Relaxed structures: HfTa2NbC4

A uniaxial stress strained HfTa2NbC4 along [100]. Positive strain is tensile. Indices refer to the conventional cell of the ordered crystal (Cmmm). On the tetragonal axes of the simpler crystal in which Nb and Hf aren't told apart, [100] is of the type <100>. The atoms and the rest of the lattice relaxed, so that the only stress is the imposed one.

HfTa2NbC4 (Cmmm), relaxed in r2SCAN+rVV10 (VASP):
{"group": "Cmmm", "cell": {"a": 6.367, "b": 9.005, "c": 3.18}, "sites": [["C", "4h", 0.2466, 0.5, 0.5], ["C", "4i", 0, 0.2515, 0], ["Hf", "2a", 0, 0, 0], ["Nb", "2b", 0, 0.5, 0], ["Ta", "4f", 0.25, 0.25, 0.5]]}

HfTa2NbC4 (Cmmm), -3% uniaxial strain along [100], relaxed in PBE (VASP):
{"group": "Cmmm", "cell": {"a": 6.198, "b": 9.066, "c": 3.225}, "sites": [["C", "4h", 0.246, 0.5, 0.5], ["C", "4i", 0, 0.2519, 0], ["Hf", "2a", 0, 0, 0], ["Nb", "2b", 0, 0.5, 0], ["Ta", "4f", 0.25, 0.25, 0.5]]}

HfTa2NbC4 (Cmmm), -1.5% uniaxial strain along [100], relaxed in PBE (VASP):
{"group": "Cmmm", "cell": {"a": 6.294, "b": 9.053, "c": 3.207}, "sites": [["C", "4h", 0.246, 0.5, 0.5], ["C", "4i", 0, 0.2518, 0], ["Hf", "2a", 0, 0, 0], ["Nb", "2b", 0, 0.5, 0], ["Ta", "4f", 0.25, 0.25, 0.5]]}

HfTa2NbC4 (Cmmm), +1.5% uniaxial strain along [100], relaxed in PBE (VASP):
{"group": "Cmmm", "cell": {"a": 6.485, "b": 9.014, "c": 3.175}, "sites": [["C", "4h", 0.2462, 0.5, 0.5], ["C", "4i", 0, 0.2517, 0], ["Hf", "2a", 0, 0, 0], ["Nb", "2b", 0, 0.5, 0], ["Ta", "4f", 0.25, 0.25, 0.5]]}

HfTa2NbC4 (Cmmm), +3% uniaxial strain along [100], relaxed in PBE (VASP):
{"group": "Cmmm", "cell": {"a": 6.581, "b": 8.995, "c": 3.16}, "sites": [["C", "4h", 0.2463, 0.5, 0.5], ["C", "4i", 0, 0.2517, 0], ["Hf", "2a", 0, 0, 0], ["Nb", "2b", 0, 0.5, 0], ["Ta", "4f", 0.25, 0.25, 0.5]]}

HfTa2NbC4 (Cmmm), +3% uniaxial strain along [100], relaxed in r2SCAN+rVV10 (VASP):
{"group": "Cmmm", "cell": {"a": 6.558, "b": 8.964, "c": 3.15}, "sites": [["C", "4h", 0.2469, 0.5, 0.5], ["C", "4i", 0, 0.2514, 0], ["Hf", "2a", 0, 0, 0], ["Nb", "2b", 0, 0.5, 0], ["Ta", "4f", 0.25, 0.25, 0.5]]}

HfTa2NbC4 (Cmmm), +3% uniaxial strain along [100], other dimensions held, relaxed in PBE (VASP):
{"group": "Cmmm", "cell": {"a": 6.581, "b": 9.035, "c": 3.191}, "sites": [["C", "4h", 0.2463, 0.5, 0.5], ["C", "4i", 0, 0.2518, 0], ["Hf", "2a", 0, 0, 0], ["Nb", "2b", 0, 0.5, 0], ["Ta", "4f", 0.25, 0.25, 0.5]]}
